Orthorhombic Sc8BiSbSe6 from first principles

Sc8BiSbSe6 was built from Sc4SbSe3 (I4/mmm) by replacing 50% of the Sb by Bi in an ordered pattern.

Our DFT code relaxed the cell in PBEsol, with our DFT code's soft PAW datasets, plane waves to 420 eV, Gaussian smearing of 0.1 eV. That geometry also served for the hybrid HSE06 (our DFT code). A copy was also relaxed with the machine-learned potential PET-OMat-S and r2SCAN (VASP).

Computing times, on virtual CPUs of a shared AMD EPYC server
Method | k-points | One run
PBEsol (our DFT code) | 5×5×4 | 71 s on 1 CPU
MS-PBEl (VASP) | 5×5×4 | not given
r2SCAN (VASP) | 5×5×4 | not given
HSE12 (our DFT code) | 5×5×4 | 1.7 min on 8 CPUs
HSE06 (our DFT code) | 5×5×4 | 75 s on 8 CPUs
PET-OMat-S | n/a | under 1 s on 1 CPU
One run is the wall time to compute the 16-atom cell from scratch, at fixed geometry with those k-points, plus any analysis of its bands, orbitals and charges, which differs between methods.

HSE06 tends to make a metal's bands too wide and its moments too large, so a GGA is often nearer to measurement. The density of states is a broadened average over interpolated bands, and can be 20% or more from the value at the Fermi level itself.

Formation energy (eV/atom): PBEsol gives −1.436, PET-OMat-S gives −1.349, r2SCAN gives −1.569
Volume per atom (Å³): PBEsol gives 21.17, PET-OMat-S gives 22.16, r2SCAN gives 22.05
Bulk modulus (GPa): PBEsol gives 82, PET-OMat-S gives 73
Density of states within 0.4 eV of E_F (states/eV per atom): PBEsol gives 0.56, HSE06 gives 0.43, r2SCAN gives 0.58
Shear modulus (GPa): PBEsol gives 43, PET-OMat-S gives 35
Debye temperature from elasticity (K): PBEsol gives 328, PET-OMat-S gives 301

It has no band gap in PBEsol, and the states at the Fermi level are mainly Sc d. It has none in HSE12 or HSE06 either.

At 0 K, PBEsol finds no imaginary vibration at the zone centre.

The crystal is orthorhombic, Cmmm (No. 65), with a = 7.844 Å, b = 11.037 Å, c = 7.827 Å. Its sites are Sc 8o (0.254, 0, 0.252), 4i (0, 0.2627, 0), 4j (0, 0.2420, 1/2); Se 2b (0, 1/2, 0), 2d (0, 0, 1/2), 8m (1/4, 1/4, 0.250); Bi 2a (0, 0, 0); Sb 2c (0, 1/2, 1/2).